Relaxed structures: Zn6Te5S

Biaxial strain was applied to Zn6Te5S in the (001) plane. Positive strain is tensile. Indices refer to the conventional cell of the ordered crystal (Cm). The atoms and the rest of the lattice relaxed, so that the only stress is the imposed one.

Zn6Te5S (Cm), -1% biaxial strain in the (001) plane, relaxed in r2SCAN+D3(BJ):
{"group": "Cm", "cell": {"a": 7.212, "b": 12.492, "c": 7.444, "beta": 109.0}, "sites": [["S", "2a", 0.2371, 0, 0.7126], ["Te", "2a", 0.2398, 0.5, 0.2345], ["Te", "4b", 0.2471, 0.1676, 0.2355], ["Te", "4b", 0.2585, 0.3332, 0.7734], ["Zn", "2a", 0.1199, 0, 0.3645], ["Zn", "2a", 0.3942, 0.5, 0.6359], ["Zn", "4b", 0.1278, 0.3328, 0.381], ["Zn", "4b", 0.3711, 0.1582, 0.6363]]}

Zn6Te5S (Cm), -1% biaxial strain in the (001) plane, relaxed in rVV10:
{"group": "Cm", "cell": {"a": 7.346, "b": 12.726, "c": 7.448, "beta": 109.35}, "sites": [["S", "2a", 0.2386, 0, 0.7184], ["Te", "2a", 0.2373, 0.5, 0.2269], ["Te", "4b", 0.2451, 0.1672, 0.2283], ["Te", "4b", 0.2608, 0.3331, 0.781], ["Zn", "2a", 0.1179, 0, 0.3596], ["Zn", "2a", 0.3956, 0.5, 0.6418], ["Zn", "4b", 0.1265, 0.3326, 0.3752], ["Zn", "4b", 0.3729, 0.1581, 0.6421]]}

Zn6Te5S (Cm), -1% biaxial strain in the (001) plane, relaxed in HSE06+D3(BJ):
{"group": "Cm", "cell": {"a": 7.181, "b": 12.441, "c": 7.148, "beta": 109.63}, "sites": [["S", "2a", 0.2408, 0, 0.7254], ["Te", "2a", 0.2358, 0.5, 0.2232], ["Te", "4b", 0.2438, 0.1667, 0.224], ["Te", "4b", 0.2617, 0.3329, 0.7833], ["Zn", "2a", 0.1178, 0, 0.3609], ["Zn", "2a", 0.396, 0.5, 0.6417], ["Zn", "4b", 0.1266, 0.3323, 0.3757], ["Zn", "4b", 0.3727, 0.1577, 0.6413]]}

Zn6Te5S (Cm), +1% biaxial strain in the (001) plane, relaxed in r2SCAN+D3(BJ):
{"group": "Cm", "cell": {"a": 7.358, "b": 12.745, "c": 7.368, "beta": 109.49}, "sites": [["S", "2a", 0.2372, 0, 0.7137], ["Te", "2a", 0.2421, 0.5, 0.2361], ["Te", "4b", 0.2472, 0.1669, 0.2364], ["Te", "4b", 0.2573, 0.3331, 0.7712], ["Zn", "2a", 0.1192, 0, 0.3617], ["Zn", "2a", 0.3975, 0.5, 0.6425], ["Zn", "4b", 0.1252, 0.3327, 0.3731], ["Zn", "4b", 0.3723, 0.1575, 0.6422]]}

Zn6Te5S (Cm), +1% biaxial strain in the (001) plane, relaxed in rVV10:
{"group": "Cm", "cell": {"a": 7.494, "b": 12.983, "c": 7.362, "beta": 109.89}, "sites": [["S", "2a", 0.2389, 0, 0.7199], ["Te", "2a", 0.2395, 0.5, 0.228], ["Te", "4b", 0.2448, 0.1665, 0.2286], ["Te", "4b", 0.2599, 0.333, 0.7794], ["Zn", "2a", 0.1176, 0, 0.3574], ["Zn", "2a", 0.3989, 0.5, 0.6487], ["Zn", "4b", 0.1236, 0.3325, 0.3668], ["Zn", "4b", 0.3743, 0.1575, 0.6482]]}

Zn6Te5S (Cm), +1% biaxial strain in the (001) plane, relaxed in HSE06+D3(BJ):
{"group": "Cm", "cell": {"a": 7.326, "b": 12.692, "c": 7.082, "beta": 110.16}, "sites": [["S", "2a", 0.2409, 0, 0.726], ["Te", "2a", 0.2382, 0.5, 0.2251], ["Te", "4b", 0.2437, 0.1661, 0.2251], ["Te", "4b", 0.2605, 0.3328, 0.7809], ["Zn", "2a", 0.1173, 0, 0.358], ["Zn", "2a", 0.3993, 0.5, 0.6484], ["Zn", "4b", 0.1238, 0.3322, 0.3675], ["Zn", "4b", 0.3741, 0.1571, 0.6476]]}

Zn6Te5S (Cm), +2% biaxial strain in the (001) plane, relaxed in r2SCAN+D3(BJ):
{"group": "Cm", "cell": {"a": 7.431, "b": 12.871, "c": 7.329, "beta": 109.76}, "sites": [["S", "2a", 0.2373, 0, 0.7141], ["Te", "2a", 0.243, 0.5, 0.2368], ["Te", "4b", 0.2472, 0.1666, 0.2369], ["Te", "4b", 0.2568, 0.333, 0.7702], ["Zn", "2a", 0.1188, 0, 0.3601], ["Zn", "2a", 0.3991, 0.5, 0.6456], ["Zn", "4b", 0.124, 0.3327, 0.3695], ["Zn", "4b", 0.3729, 0.1572, 0.6451]]}

Zn6Te5S (Cm), +2% biaxial strain in the (001) plane, relaxed in rVV10:
{"group": "Cm", "cell": {"a": 7.568, "b": 13.111, "c": 7.319, "beta": 110.19}, "sites": [["S", "2a", 0.239, 0, 0.7204], ["Te", "2a", 0.2404, 0.5, 0.2285], ["Te", "4b", 0.2447, 0.1663, 0.2288], ["Te", "4b", 0.2595, 0.333, 0.7787], ["Zn", "2a", 0.1173, 0, 0.356], ["Zn", "2a", 0.4004, 0.5, 0.6518], ["Zn", "4b", 0.1223, 0.3325, 0.363], ["Zn", "4b", 0.3749, 0.1572, 0.6511]]}

Zn6Te5S (Cm), +2% biaxial strain in the (001) plane, relaxed in HSE06+D3(BJ):
{"group": "Cm", "cell": {"a": 7.399, "b": 12.818, "c": 7.048, "beta": 110.44}, "sites": [["S", "2a", 0.2409, 0, 0.7263], ["Te", "2a", 0.2392, 0.5, 0.226], ["Te", "4b", 0.2438, 0.1659, 0.2257], ["Te", "4b", 0.26, 0.3328, 0.7798], ["Zn", "2a", 0.1169, 0, 0.3563], ["Zn", "2a", 0.4009, 0.5, 0.6517], ["Zn", "4b", 0.1225, 0.3322, 0.3637], ["Zn", "4b", 0.3748, 0.1568, 0.6507]]}

Zn6Te5S (Cm), +2% biaxial strain in the (001) plane, other dimensions held, relaxed in r2SCAN+D3(BJ):
{"group": "Cm", "cell": {"a": 7.431, "b": 12.871, "c": 7.423, "beta": 109.6}, "sites": [["S", "2a", 0.2364, 0, 0.7103], ["Te", "2a", 0.2436, 0.5, 0.2398], ["Te", "4b", 0.2479, 0.1669, 0.2401], ["Te", "4b", 0.2563, 0.3331, 0.7677], ["Zn", "2a", 0.1192, 0, 0.3611], ["Zn", "2a", 0.3985, 0.5, 0.6435], ["Zn", "4b", 0.1245, 0.3328, 0.3716], ["Zn", "4b", 0.3725, 0.1574, 0.6432]]}

Zn6Te5S (Cm), +2% biaxial strain in the (001) plane, other dimensions held, relaxed in rVV10:
{"group": "Cm", "cell": {"a": 7.568, "b": 13.111, "c": 7.422, "beta": 109.97}, "sites": [["S", "2a", 0.2377, 0, 0.7155], ["Te", "2a", 0.2411, 0.5, 0.2317], ["Te", "4b", 0.2456, 0.1666, 0.2323], ["Te", "4b", 0.2589, 0.333, 0.7762], ["Zn", "2a", 0.1175, 0, 0.3567], ["Zn", "2a", 0.3998, 0.5, 0.65], ["Zn", "4b", 0.1227, 0.3327, 0.3651], ["Zn", "4b", 0.3747, 0.1575, 0.6494]]}

Zn6Te5S (Cm), +2% biaxial strain in the (001) plane, other dimensions held, relaxed in HSE06+D3(BJ):
{"group": "Cm", "cell": {"a": 7.399, "b": 12.818, "c": 7.13, "beta": 110.28}, "sites": [["S", "2a", 0.24, 0, 0.7225], ["Te", "2a", 0.2397, 0.5, 0.2284], ["Te", "4b", 0.2445, 0.1662, 0.2285], ["Te", "4b", 0.2595, 0.3329, 0.7778], ["Zn", "2a", 0.1172, 0, 0.3569], ["Zn", "2a", 0.4003, 0.5, 0.6498], ["Zn", "4b", 0.123, 0.3324, 0.3657], ["Zn", "4b", 0.3744, 0.157, 0.6491]]}
